Relaxed structures: EuSn3

In EuSn3, every Sn atom was replaced by Si, Pb or Bi. Each began in the structure of EuSn3, and the atoms and the lattice relaxed within its symmetry.

EuSn3 (P4/mmm), spin-polarized, relaxed in PBEsol:
{"group": "P4/mmm", "cell": {"a": 4.684, "c": 4.675}, "sites": [["Eu", "1a", 0, 0, 0], ["Sn", "1c", 0.5, 0.5, 0], ["Sn", "2e", 0, 0.5, 0.5]]}

EuSn3 (P4/mmm), spin-polarized, relaxed in r2SCAN:
{"group": "P4/mmm", "cell": {"a": 4.757, "c": 4.747}, "sites": [["Eu", "1a", 0, 0, 0], ["Sn", "1c", 0.5, 0.5, 0], ["Sn", "2e", 0, 0.5, 0.5]]}

EuSi3 (P4/mmm), spin-polarized, unstable to distortion according to a learned potential, relaxed in PBEsol:
{"group": "P4/mmm", "cell": {"a": 4.094, "c": 4.103}, "sites": [["Eu", "1a", 0, 0, 0], ["Si", "1c", 0.5, 0.5, 0], ["Si", "2e", 0, 0.5, 0.5]]}

EuSi3 (P4/mmm), spin-polarized, unstable to distortion according to a learned potential, relaxed in r2SCAN:
{"group": "P4/mmm", "cell": {"a": 4.167, "c": 4.175}, "sites": [["Eu", "1a", 0, 0, 0], ["Si", "1c", 0.5, 0.5, 0], ["Si", "2e", 0, 0.5, 0.5]]}

EuPb3 (P4/mmm), spin-polarized, relaxed in r2SCAN (doubtful: the k-mesh, or the interpolation on it, may be too coarse):
{"group": "P4/mmm", "cell": {"a": 4.938, "c": 4.905}, "sites": [["Eu", "1a", 0, 0, 0], ["Pb", "1c", 0.5, 0.5, 0], ["Pb", "2e", 0, 0.5, 0.5]]}

EuBi3 (P4/mmm), spin-polarized, relaxed in r2SCAN (doubtful: the k-mesh, or the interpolation on it, may be too coarse):
{"group": "P4/mmm", "cell": {"a": 4.954, "c": 5.089}, "sites": [["Bi", "1c", 0.5, 0.5, 0], ["Bi", "2e", 0, 0.5, 0.5], ["Eu", "1a", 0, 0, 0]]}

EuBi3 (P4/mmm), held on the lattice of EuSn3, spin-polarized, relaxed in PBEsol:
{"group": "P4/mmm", "cell": {"a": 4.684, "c": 4.675}, "sites": [["Bi", "1c", 0.5, 0.5, 0], ["Bi", "2e", 0, 0.5, 0.5], ["Eu", "1a", 0, 0, 0]]}

EuBi3 (P4/mmm), held on the lattice of EuSn3, spin-polarized, relaxed in r2SCAN:
{"group": "P4/mmm", "cell": {"a": 4.757, "c": 4.747}, "sites": [["Bi", "1c", 0.5, 0.5, 0], ["Bi", "2e", 0, 0.5, 0.5], ["Eu", "1a", 0, 0, 0]]}
